Relaxed structures: Ge3SiC2

Hydrostatic pressure was applied to Ge3SiC2. The atoms and the lattice relaxed at each pressure.

Ge3SiC2 (P3m1), unstable to distortion according to a learned potential, relaxed in LDA (CP2K):
{"group": "P3m1", "cell": {"a": 3.015, "c": 11.143}, "sites": [["C", "1c", "2/3", "1/3", 0.7208], ["C", "1c", "2/3", "1/3", 0.8538], ["Ge", "1a", 0, 0, 0.1576], ["Ge", "1a", 0, 0, 0.9332], ["Ge", "1b", "1/3", "2/3", 0.4328], ["Si", "1b", "1/3", "2/3", 0.6519]]}

Ge3SiC2 (P3m1), at 0.5 GPa, relaxed in r2SCAN+rVV10 (our DFT code):
{"group": "P3m1", "cell": {"a": 3.04, "c": 11.401}, "sites": [["C", "1c", "2/3", "1/3", 0.7213], ["C", "1c", "2/3", "1/3", 0.8525], ["Ge", "1a", 0, 0, 0.1517], ["Ge", "1a", 0, 0, 0.9315], ["Ge", "1b", "1/3", "2/3", 0.4388], ["Si", "1b", "1/3", "2/3", 0.6542]]}

Ge3SiC2 (P3m1), at 0.5 GPa, relaxed in rVV10 (our DFT code):
{"group": "P3m1", "cell": {"a": 3.099, "c": 11.535}, "sites": [["C", "1c", "2/3", "1/3", 0.7212], ["C", "1c", "2/3", "1/3", 0.8512], ["Ge", "1a", 0, 0, 0.1542], ["Ge", "1a", 0, 0, 0.9311], ["Ge", "1b", "1/3", "2/3", 0.4378], ["Si", "1b", "1/3", "2/3", 0.6545]]}

Ge3SiC2 (P3m1), at 1 GPa, relaxed in r2SCAN+rVV10 (our DFT code):
{"group": "P3m1", "cell": {"a": 3.036, "c": 11.353}, "sites": [["C", "1c", "2/3", "1/3", 0.7211], ["C", "1c", "2/3", "1/3", 0.8527], ["Ge", "1a", 0, 0, 0.153], ["Ge", "1a", 0, 0, 0.932], ["Ge", "1b", "1/3", "2/3", 0.4376], ["Si", "1b", "1/3", "2/3", 0.6537]]}

Ge3SiC2 (P3m1), at 1 GPa, relaxed in rVV10 (our DFT code):
{"group": "P3m1", "cell": {"a": 3.093, "c": 11.487}, "sites": [["C", "1c", "2/3", "1/3", 0.7209], ["C", "1c", "2/3", "1/3", 0.8513], ["Ge", "1a", 0, 0, 0.1555], ["Ge", "1a", 0, 0, 0.9316], ["Ge", "1b", "1/3", "2/3", 0.4367], ["Si", "1b", "1/3", "2/3", 0.654]]}

Ge3SiC2 (P3m1), at 2 GPa, relaxed in r2SCAN+rVV10 (our DFT code):
{"group": "P3m1", "cell": {"a": 3.027, "c": 11.272}, "sites": [["C", "1c", "2/3", "1/3", 0.7206], ["C", "1c", "2/3", "1/3", 0.853], ["Ge", "1a", 0, 0, 0.1551], ["Ge", "1a", 0, 0, 0.933], ["Ge", "1b", "1/3", "2/3", 0.4356], ["Si", "1b", "1/3", "2/3", 0.6527]]}

Ge3SiC2 (P3m1), at 2 GPa, relaxed in rVV10 (our DFT code):
{"group": "P3m1", "cell": {"a": 3.083, "c": 11.409}, "sites": [["C", "1c", "2/3", "1/3", 0.7205], ["C", "1c", "2/3", "1/3", 0.8516], ["Ge", "1a", 0, 0, 0.1573], ["Ge", "1a", 0, 0, 0.9325], ["Ge", "1b", "1/3", "2/3", 0.435], ["Si", "1b", "1/3", "2/3", 0.6531]]}

Ge3SiC2 (P3m1), at 2 GPa, relaxed in LDA (CP2K):
{"group": "P3m1", "cell": {"a": 2.997, "c": 11.004}, "sites": [["C", "1c", "2/3", "1/3", 0.7199], ["C", "1c", "2/3", "1/3", 0.8543], ["Ge", "1a", 0, 0, 0.1611], ["Ge", "1a", 0, 0, 0.9349], ["Ge", "1b", "1/3", "2/3", 0.4295], ["Si", "1b", "1/3", "2/3", 0.6503]]}
